Ni7PtSi4 (I-42m)

This crystal was built from Pt2Si (I4/mmm) by replacing 87.5% of the Pt by Ni in an ordered pattern.

How was it computed?
Structure relaxed by r2SCAN in a DFT program. Relaxed separately: the hybrid HSEsol, PBEsol and the machine-learned potential PET-OMat-S.

Computing times, on virtual CPUs of a shared AMD EPYC server
Method | k-points | One run
r2SCAN | 6×6×6 | 75 s on 1 CPU
PBEsol | 6×6×6 | 38 s on 1 CPU
HSEsol | 6×6×6 | 94 s on 6 CPUs
PET-OMat-S | n/a | under 1 s on 1 CPU
One run is the wall time to compute the 12-atom cell from scratch, at fixed geometry with those k-points, plus any analysis of its bands, orbitals and charges, which differs between methods.

r2SCAN: This metal's shear constants change too much with the k-mesh or smearing to give. The properties listed below are for a state with no moment on Ni. HSEsol tends to make a metal's bands too wide and its moments too large, so a GGA is often nearer to measurement. HSEsol is HSE06's screened hybrid on PBEsol in place of PBE. The density of states is a broadened average over interpolated bands, and can be 20% or more from the value at the Fermi level itself.

Where are the atoms?
The crystal is tetragonal (I-42m). Its primitive cell in fractional coordinates:
a, b, c = 5.282, 5.282, 6.581 Å; α, β, γ = 66.34°, 66.34°, 90°
Si 0.9951 0.9951 0.9937
Si 0.2549 0.7389 0.5063
Si 0.5111 0.5111 0.9937
Si 0.7389 0.2549 0.5063
Ni 0.8766 0.8766 0.7467
Ni 0.125 0.625 0.25
Ni 0.3734 0.3734 0.7533
Ni 0.625 0.125 0.25
Ni 0.375 0.875 0.75
Ni 0.625 0.625 0.25
Ni 0.875 0.375 0.75
Pt 0.125 0.125 0.25

What does the calculation predict?
Property | r2SCAN | HSEsol | PBEsol | PET-OMat-S
Formation energy (eV/atom) | −0.433 | n/a | −0.473 | −0.440
Volume per atom (Å³) | 12.60 | 12.21 | 12.51 | 12.90
Bulk modulus (GPa) | 189 | n/a | 191 | 166
Density of states within 0.4 eV of E_F (states/eV per atom) | 0.48 | 0.29 | 0.47 | n/a
Shear modulus (GPa) | n/a | n/a | 51 | 48
Debye temperature from elasticity (K) | n/a | n/a | 367 | 357

It has no band gap in r2SCAN, and the states at the Fermi level are mainly Ni d and Si p. It has none in HSEsol either.

What is known of its stability?
At 0 K, PBEsol finds no imaginary vibration at the zone centre.